Computed properties of Pb3ZnSe3Te (R3m)

Pb3ZnSe3Te was built from Pb3CdSe3Te (R3m; itself made from Pb3CdSe4 by substitution) by replacing Cd by Zn.

HSE06: hybrid DFT (our DFT code), gave the structure
r2SCAN: meta-GGA DFT (our DFT code), relaxed for itself
MACE-MPA-0: machine-learned potential, relaxed for itself

Computing times, on virtual CPUs of a shared AMD EPYC server
Method | k-points | One run
HSE06 (our DFT code) | 4×4×4 | 94 s on 2 CPUs
r2SCAN (our DFT code) | 6×6×6 | 71 s on 1 CPU
SCAN+rVV10 (VASP) | 6×6×6 | not given
r2SCAN+rVV10 (our DFT code) | 6×6×6 | 81 s on 2 CPUs
HSEsol (our DFT code) | 4×4×4 | 89 s on 2 CPUs
MACE-MPA-0 | n/a | under 1 s on 1 CPU
One run is the wall time to compute the 8-atom cell from scratch, at fixed geometry with those k-points, plus any analysis of its bands, orbitals and charges, which differs between methods. Semilocal runs correct the energies, forces and stresses of HSE06 (our DFT code) and HSEsol (our DFT code) for a coarse k-mesh, and a single run's time leaves them out.

A machine-learned potential finds that this structure, once disturbed, distorts and gains at least 50 meV per atom. Spin-orbit coupling is left out of the properties listed below, though the crystal holds Pb and Te. The HSE06 k-mesh is coarse, which can put its gap about 0.05 eV off. A review of the runs doubts the band gap from PBEsol (our DFT code), HSEsol (our DFT code) and r2SCAN+rVV10 (our DFT code), as this method may have relaxed the cell to another structure than the given one.

The crystal is trigonal (R3m). Its primitive cell in POSCAR format:
Pb3ZnSe3Te
1.0
2.12 3.672 0
-2.12 3.672 0
0 -2.448 14.8589
Se Zn Te Pb
3 1 1 3
Direct
0.3589 0.3589 0.0766
0.6278 0.6278 0.8833
0.8754 0.8754 0.6262
0.0068 0.0068 0.0205
0.1192 0.1192 0.3575
0.2594 0.2594 0.7781
0.5073 0.5073 0.522
0.7453 0.7453 0.2358

Property | Method and value
Band gap (eV) | HSE06 gives 0.87, r2SCAN gives 0.70
Formation energy (eV/atom) | HSE06 gives −0.502, r2SCAN gives −0.540, MACE-MPA-0 gives −0.445
Volume per atom (Å³) | HSE06 gives 28.92, r2SCAN gives 28.93, MACE-MPA-0 gives 29.47
Harmonic-mean electron mass (m_e) | r2SCAN gives 0.242
Harmonic-mean hole mass (m_e) | r2SCAN gives 0.65

PBEsol in our DFT code disagrees on the band gap, giving 0.00 eV. r2SCAN+rVV10 in our DFT code disagrees on the harmonic-mean hole mass, giving 0.25 m_e. mBJ in the program VASP has no result, as it failed a test of convergence.

At 0 K, HSE06 finds a vibration that is very soft or unstable.